Relaxed structures: Ga3Al2P4As

Films of Ga3Al2P4As with (100) faces were cut to different thicknesses. Each has the bulk's composition, and bare surfaces. Indices refer to the conventional cell of the ordered crystal (Imm2). The in-plane lattice was held at the bulk's, and all atoms relaxed.

The (100) surface of Ga3Al2P4As (Imm2), 3.9 Å film, relaxed in PBE (VASP):
20
Lattice="5.5488 0 0 0 19.6256 0 0 0 14.9646" pbc="T T F"
As 1.598 0 6.075
P 1.603 3.97 6.315
P 1.603 15.656 6.315
P 1.602 7.861 6.398
P 1.602 11.765 6.398
Ga 2.577 1.994 7.128
Ga 2.577 17.631 7.128
Al 2.548 5.895 7.254
Ga 2.55 9.813 7.299
Al 2.548 13.73 7.254
Ga 5.324 0 7.665
Al 5.322 3.918 7.71
Al 5.322 15.708 7.71
Ga 5.352 7.818 7.836
Ga 5.352 11.807 7.836
P 4.376 1.952 8.567
P 4.377 5.843 8.649
P 4.377 13.783 8.649
P 4.376 17.674 8.567
As 4.373 9.813 8.889

The (100) surface of Ga3Al2P4As (Imm2), 5.9 Å film, relaxed in PBE (VASP):
30
Lattice="5.5488 0 0 0 19.6256 0 0 0 16.9288" pbc="T T F"
As 1.354 0 6.186
P 1.391 3.959 6.346
P 1.377 7.825 6.297
P 1.377 11.8 6.297
P 1.391 15.666 6.346
Ga 2.513 9.813 6.815
Ga 2.586 2.01 6.863
Al 2.571 5.902 6.888
Al 2.571 13.723 6.888
Ga 2.586 17.616 6.863
Ga 0.19 0 8.464
P 4.359 1.986 8.464
Al 0.24 3.934 8.464
P 4.349 5.868 8.464
Ga 0.271 7.784 8.464
As 4.359 9.813 8.464
Ga 0.271 11.841 8.464
P 4.349 13.757 8.464
Al 0.24 15.691 8.464
P 4.359 17.64 8.464
Al 2.571 5.902 10.041
Al 2.571 13.723 10.041
Ga 2.586 2.01 10.065
Ga 2.513 9.813 10.114
Ga 2.586 17.616 10.065
P 1.391 3.959 10.583
P 1.377 7.825 10.632
P 1.377 11.8 10.632
P 1.391 15.666 10.583
As 1.354 0 10.743

The (100) surface of Ga3Al2P4As (Imm2), 7.9 Å film, relaxed in PBE (VASP):
40
Lattice="5.5488 0 0 0 19.6256 0 0 0 18.8931" pbc="T T F"
As 1.366 0 6.128
P 1.388 3.972 6.324
P 1.367 7.828 6.32
P 1.367 11.798 6.32
P 1.388 15.654 6.324
Ga 2.525 2.014 6.936
Ga 2.459 9.813 6.932
Ga 2.525 17.611 6.936
Al 2.517 5.906 7.002
Al 2.517 13.72 7.002
Ga 0.079 0 8.283
Al 0.152 3.931 8.344
Al 0.152 15.694 8.344
Ga 0.169 7.794 8.387
Ga 0.169 11.831 8.387
P 4.301 1.99 8.477
P 4.292 5.864 8.533
As 4.289 9.813 8.538
P 4.292 13.762 8.533
P 4.301 17.636 8.477
As 1.515 0 10.355
P 1.518 3.949 10.36
P 1.527 7.823 10.416
P 1.527 11.803 10.416
P 1.518 15.677 10.36
Ga 2.943 2.019 10.506
Al 2.926 5.881 10.549
Al 2.926 13.744 10.549
Ga 2.943 17.607 10.506
Ga 2.854 9.813 10.61
Al 5.291 3.907 11.891
Al 5.291 15.719 11.891
Ga 5.234 0 11.961
Ga 5.3 7.799 11.957
Ga 5.3 11.827 11.957
P 4.141 1.985 12.573
P 4.163 5.841 12.569
P 4.163 13.785 12.569
P 4.141 17.64 12.573
As 4.141 9.813 12.765
